Relaxed structures: PbSi2C3

In PbSi2C3, one C atom in 18 (next to 1 Si) was replaced by B or N. All runs used one cell of 36 atoms, in which the atoms and the lattice relaxed.

B substituting for C (next to 1 Si) in PbSi2C3 (P63mc), 1 in 18, spin-polarized, relaxed in r2SCAN (VASP):
{"group": "P31m", "cell": {"a": 5.675, "c": 16.557}, "sites": [["B", "1a", 0, 0, 0.894], ["C", "1a", 0, 0, 0.3939], ["C", "2b", "1/3", "2/3", 0.394], ["C", "2b", "1/3", "2/3", 0.8947], ["C", "3c", 0, 0.3356, 0.0454], ["C", "3c", 0, 0.3359, 0.6891], ["C", "3c", 0, 0.6671, 0.1929], ["C", "3c", 0, 0.6674, 0.5417], ["Pb", "3c", 0, 0.3318, 0.8288], ["Pb", "3c", 0, 0.6668, 0.3322], ["Si", "1a", 0, 0, 0.0107], ["Si", "1a", 0, 0, 0.5048], ["Si", "2b", "1/3", "2/3", 0.0068], ["Si", "2b", "1/3", "2/3", 0.505], ["Si", "3c", 0, 0.3346, 0.159], ["Si", "3c", 0, 0.6664, 0.6556]]}

B substituting for C (next to 1 Si) in PbSi2C3 (P63mc), 1 in 18, spin-polarized, relaxed in PBEsol (VASP):
{"group": "P31m", "cell": {"a": 5.664, "c": 16.524}, "sites": [["B", "1a", 0, 0, 0.8938], ["C", "1a", 0, 0, 0.3936], ["C", "2b", "1/3", "2/3", 0.3937], ["C", "2b", "1/3", "2/3", 0.8943], ["C", "3c", 0, 0.3357, 0.0453], ["C", "3c", 0, 0.3358, 0.6894], ["C", "3c", 0, 0.6671, 0.1932], ["C", "3c", 0, 0.6674, 0.5416], ["Pb", "3c", 0, 0.332, 0.8285], ["Pb", "3c", 0, 0.6668, 0.3318], ["Si", "1a", 0, 0, 0.011], ["Si", "1a", 0, 0, 0.5049], ["Si", "2b", "1/3", "2/3", 0.007], ["Si", "2b", "1/3", "2/3", 0.5052], ["Si", "3c", 0, 0.3346, 0.1593], ["Si", "3c", 0, 0.6666, 0.6559]]}

N substituting for C (next to 1 Si) in PbSi2C3 (P63mc), 1 in 18, relaxed in r2SCAN (VASP):
{"group": "P31m", "cell": {"a": 5.652, "c": 16.585}, "sites": [["C", "1a", 0, 0, 0.3935], ["C", "2b", "1/3", "2/3", 0.3934], ["C", "2b", "1/3", "2/3", 0.8951], ["C", "3c", 0, 0.3332, 0.687], ["C", "3c", 0, 0.3339, 0.0448], ["C", "3c", 0, 0.6661, 0.5407], ["C", "3c", 0, 0.6668, 0.1922], ["N", "1a", 0, 0, 0.9081], ["Pb", "3c", 0, 0.3245, 0.8317], ["Pb", "3c", 0, 0.6668, 0.3314], ["Si", "1a", 0, 0, 0.0116], ["Si", "1a", 0, 0, 0.504], ["Si", "2b", "1/3", "2/3", 0.0071], ["Si", "2b", "1/3", "2/3", 0.5038], ["Si", "3c", 0, 0.334, 0.1586], ["Si", "3c", 0, 0.6671, 0.6545]]}

N substituting for C (next to 1 Si) in PbSi2C3 (P63mc), 1 in 18, relaxed in PBEsol (VASP):
{"group": "P31m", "cell": {"a": 5.647, "c": 16.509}, "sites": [["C", "1a", 0, 0, 0.3933], ["C", "2b", "1/3", "2/3", 0.3931], ["C", "2b", "1/3", "2/3", 0.8947], ["C", "3c", 0, 0.3328, 0.6884], ["C", "3c", 0, 0.3336, 0.0439], ["C", "3c", 0, 0.6661, 0.5411], ["C", "3c", 0, 0.6666, 0.1921], ["N", "1a", 0, 0, 0.9056], ["Pb", "3c", 0, 0.3268, 0.8314], ["Pb", "3c", 0, 0.6668, 0.331], ["Si", "1a", 0, 0, 0.0111], ["Si", "1a", 0, 0, 0.5044], ["Si", "2b", "1/3", "2/3", 0.0073], ["Si", "2b", "1/3", "2/3", 0.5042], ["Si", "3c", 0, 0.3334, 0.1586], ["Si", "3c", 0, 0.6671, 0.6554]]}
